Relaxed structures: CaCd2P2

In CaCd2P2, one P atom in 12 was replaced by Si, S or Se. All runs used one cell of 30 atoms, in which the atoms and the lattice relaxed.

Si substituting for P in CaCd2P2 (P-3m1), 1 in 12, spin-polarized, relaxed in r2SCAN (VASP):
{"group": "P31m", "cell": {"a": 7.437, "c": 14.134}, "sites": [["Ca", "3c", 0, 0.3317, 0.0006], ["Ca", "3c", 0, 0.3374, 0.5005], ["Cd", "1a", 0, 0, 0.1851], ["Cd", "1a", 0, 0, 0.6798], ["Cd", "2b", "1/3", "2/3", 0.1803], ["Cd", "2b", "1/3", "2/3", 0.6819], ["Cd", "3c", 0, 0.6664, 0.8198], ["Cd", "3c", 0, 0.6709, 0.32], ["P", "1a", 0, 0, 0.8782], ["P", "2b", "1/3", "2/3", 0.3768], ["P", "2b", "1/3", "2/3", 0.8791], ["P", "3c", 0, 0.6657, 0.1183], ["P", "3c", 0, 0.6664, 0.6209], ["Si", "1a", 0, 0, 0.3803]]}

Si substituting for P in CaCd2P2 (P-3m1), 1 in 12, spin-polarized, relaxed in PBE (VASP):
{"group": "P31m", "cell": {"a": 7.482, "c": 14.161}, "sites": [["Ca", "3c", 0, 0.3318, 0.0007], ["Ca", "3c", 0, 0.3376, 0.5003], ["Cd", "1a", 0, 0, 0.1846], ["Cd", "1a", 0, 0, 0.6796], ["Cd", "2b", "1/3", "2/3", 0.1804], ["Cd", "2b", "1/3", "2/3", 0.6815], ["Cd", "3c", 0, 0.6664, 0.8198], ["Cd", "3c", 0, 0.6709, 0.3205], ["P", "1a", 0, 0, 0.879], ["P", "2b", "1/3", "2/3", 0.3778], ["P", "2b", "1/3", "2/3", 0.88], ["P", "3c", 0, 0.6657, 0.1175], ["P", "3c", 0, 0.6665, 0.6198], ["Si", "1a", 0, 0, 0.3817]]}

S substituting for P in CaCd2P2 (P-3m1), 1 in 12, relaxed in r2SCAN (VASP):
{"group": "P31m", "cell": {"a": 7.484, "c": 13.988}, "sites": [["Ca", "3c", 0, 0.3345, 0.9983], ["Ca", "3c", 0, 0.3345, 0.5028], ["Cd", "1a", 0, 0, 0.1701], ["Cd", "1a", 0, 0, 0.6816], ["Cd", "2b", "1/3", "2/3", 0.177], ["Cd", "2b", "1/3", "2/3", 0.6808], ["Cd", "3c", 0, 0.6538, 0.3172], ["Cd", "3c", 0, 0.6669, 0.8207], ["P", "1a", 0, 0, 0.8803], ["P", "2b", "1/3", "2/3", 0.3807], ["P", "2b", "1/3", "2/3", 0.8798], ["P", "3c", 0, 0.6672, 0.6211], ["P", "3c", 0, 0.668, 0.123], ["S", "1a", 0, 0, 0.3822]]}

S substituting for P in CaCd2P2 (P-3m1), 1 in 12, relaxed in PBE (VASP):
{"group": "P31m", "cell": {"a": 7.528, "c": 14.059}, "sites": [["Ca", "3c", 0, 0.3348, 0.998], ["Ca", "3c", 0, 0.3352, 0.5024], ["Cd", "1a", 0, 0, 0.1716], ["Cd", "1a", 0, 0, 0.6813], ["Cd", "2b", "1/3", "2/3", 0.1772], ["Cd", "2b", "1/3", "2/3", 0.6809], ["Cd", "3c", 0, 0.6564, 0.3174], ["Cd", "3c", 0, 0.6669, 0.8204], ["P", "1a", 0, 0, 0.8812], ["P", "2b", "1/3", "2/3", 0.3812], ["P", "2b", "1/3", "2/3", 0.8808], ["P", "3c", 0, 0.6672, 0.6201], ["P", "3c", 0, 0.6684, 0.1217], ["S", "1a", 0, 0, 0.3858]]}

Se substituting for P in CaCd2P2 (P-3m1), 1 in 12, relaxed in r2SCAN (VASP):
{"group": "P31m", "cell": {"a": 7.51, "c": 14.016}, "sites": [["Ca", "3c", 0, 0.3348, 0.9972], ["Ca", "3c", 0, 0.3394, 0.5055], ["Cd", "1a", 0, 0, 0.1685], ["Cd", "1a", 0, 0, 0.6818], ["Cd", "2b", "1/3", "2/3", 0.1742], ["Cd", "2b", "1/3", "2/3", 0.6819], ["Cd", "3c", 0, 0.643, 0.3155], ["Cd", "3c", 0, 0.6673, 0.8212], ["P", "1a", 0, 0, 0.8806], ["P", "2b", "1/3", "2/3", 0.3821], ["P", "2b", "1/3", "2/3", 0.8797], ["P", "3c", 0, 0.6672, 0.1224], ["P", "3c", 0, 0.6679, 0.6227], ["Se", "1a", 0, 0, 0.3799]]}

Se substituting for P in CaCd2P2 (P-3m1), 1 in 12, relaxed in PBE (VASP):
{"group": "P31m", "cell": {"a": 7.558, "c": 14.06}, "sites": [["Ca", "3c", 0, 0.335, 0.9969], ["Ca", "3c", 0, 0.3401, 0.5057], ["Cd", "1a", 0, 0, 0.1686], ["Cd", "1a", 0, 0, 0.6815], ["Cd", "2b", "1/3", "2/3", 0.1736], ["Cd", "2b", "1/3", "2/3", 0.6819], ["Cd", "3c", 0, 0.6431, 0.3156], ["Cd", "3c", 0, 0.6674, 0.8213], ["P", "1a", 0, 0, 0.8815], ["P", "2b", "1/3", "2/3", 0.383], ["P", "2b", "1/3", "2/3", 0.8804], ["P", "3c", 0, 0.6672, 0.1216], ["P", "3c", 0, 0.6679, 0.6222], ["Se", "1a", 0, 0, 0.381]]}
